Crystal record: La4PtZn2Pd (Pmm2)

La4PtZn2Pd was modelled from La4PtPd3 (Pmm2) by replacing 66.7% of the Pd by Ni in an ordered pattern, then replacing Ni by Zn.

The geometry is from r2SCAN (our DFT code, 500 eV cutoff) under symmetry constraints. Values from the hybrid HSE06 (our DFT code), PBEsol (our DFT code) and the machine-learned potential PET-OMat-S follow a separate relaxation.

Computing times, on virtual CPUs of a shared AMD EPYC server
Method | k-points | One run
r2SCAN (our DFT code) | 9×8×3 | 1.8 min on 1 CPU
r2SCAN (VASP) | 9×8×3 | not given
PBEsol (our DFT code) | 9×8×3 | 64 s on 1 CPU
r2SCAN+rVV10 (our DFT code) | 9×8×3 | 71 s on 1 CPU
OFR2 (VASP) | 9×8×3 | not given
HSE06 (our DFT code) | 7×7×3 | 76 s on 6 CPUs
HSE12s (our DFT code) | 7×7×3 | 67 s on 6 CPUs
PET-OMat-S | n/a | under 1 s on 1 CPU
One run is the wall time to compute the 8-atom cell from scratch, at fixed geometry with those k-points, plus any analysis of its bands, orbitals and charges, which differs between methods.

HSE06 tends to make a metal's bands too wide and its moments too large, so a GGA is often nearer to measurement. The density of states is a broadened average over interpolated bands, and can be 20% or more from the value at the Fermi level itself.

data_La4PtZn2Pd
_symmetry_space_group_name_H-M 'Pmm2'
_symmetry_Int_Tables_number 25
_cell_length_a 4.036
_cell_length_b 4.596
_cell_length_c 11.446
_cell_angle_alpha 90
_cell_angle_beta 90
_cell_angle_gamma 90
loop_
_atom_site_label
_atom_site_fract_x
_atom_site_fract_y
_atom_site_fract_z
Zn1 0 0 0.7075
Pd1 0 0.5 0.5689
Zn2 0.5 0 0.2073
La1 0 0 0.9967
La2 0 0.5 0.2653
La3 0.5 0 0.4971
La4 0.5 0.5 0.7729
Pt1 0.5 0.5 0.064

Property | r2SCAN | HSE06 | PBEsol | PET-OMat-S
Formation energy (eV/atom) | −0.669 | −0.699 | −0.580 | −0.642
Volume per atom (Å³) | 26.53 | 26.98 | 25.29 | 26.64
Bulk modulus (GPa) | n/a | n/a | n/a | 53
Density of states at E_F (states/eV per atom) | 0.91 | 0.80 | 1.02 | n/a

It has no band gap in r2SCAN. It has none in HSE06 or HSE12s either.

At 0 K, PET-OMat-S finds no imaginary vibration in a supercell of 64 atoms.